Crystal record: Rh4CuNi3Al4 (Amm2)

This crystal was derived from RhCoAl (Fmmm; itself made from Al2Cu by substitution) by replacing Co by Cu, then replacing 75% of the Cu by Ni in an ordered pattern.

VASP relaxed the cell in r2SCAN, with PBE PAW potentials (Al, Ni, Cu, Rh_pv), a 500 eV cutoff, Gaussian smearing of 0.1 eV. A copy was also relaxed with PBEsol (VASP) and the machine-learned potential SevenNet-l3i5.

Computing times, on virtual CPUs of a shared Intel Xeon server
Method | k-points | One run
r2SCAN (VASP) | 6×6×6 | 3.4 min on 16 CPUs
PBEsol (VASP) | 6×6×6 | 3.4 min on 4 CPUs
SevenNet-l3i5 | n/a | under 1 s on 1 CPU
One run is the wall time to compute the 12-atom cell from scratch, at fixed geometry with those k-points, plus any analysis of its bands, orbitals and charges, which differs between methods.

The properties listed below are for a state with no moment on Ni. The density of states is a broadened average over interpolated bands, and can be 20% or more from the value at the Fermi level itself.

Formation energy (eV/atom): r2SCAN gives −0.285, PBEsol gives −0.238, SevenNet-l3i5 gives −0.263
Volume per atom (Å³): r2SCAN gives 15.13, PBEsol gives 14.94, SevenNet-l3i5 gives 15.60
Bulk modulus (GPa): SevenNet-l3i5 gives 118
Density of states within 0.4 eV of E_F (states/eV per atom): r2SCAN gives 0.61, PBEsol gives 0.67

It has no band gap in r2SCAN, and the states at the Fermi level are mainly Ni d and Rh d.

At 0 K, SevenNet-l3i5 finds no imaginary vibration in a supercell of 24 atoms. Its r2SCAN energy of mixing from RhCuAl and RhNiAl in the Fmmm structure is +10 meV/atom.

The crystal is orthorhombic (Amm2). Its primitive cell in extended XYZ format, in Å:
12
Lattice="-5.3792 0 0 0 -3.8817 -4.3463 0 -3.8817 4.3463" pbc="T T T"
Al -2.69 -3.909 2.932
Al 0 -3.889 -1.492
Al -2.69 -3.909 -2.932
Al 0 -3.889 1.492
Ni -2.69 -1.973 0
Ni 0 -5.785 0
Ni -2.69 -5.832 0
Cu 0 -1.796 0
Rh -4.026 -1.959 -2.188
Rh -1.353 -1.959 2.188
Rh -1.353 -1.959 -2.188
Rh -4.026 -1.959 2.188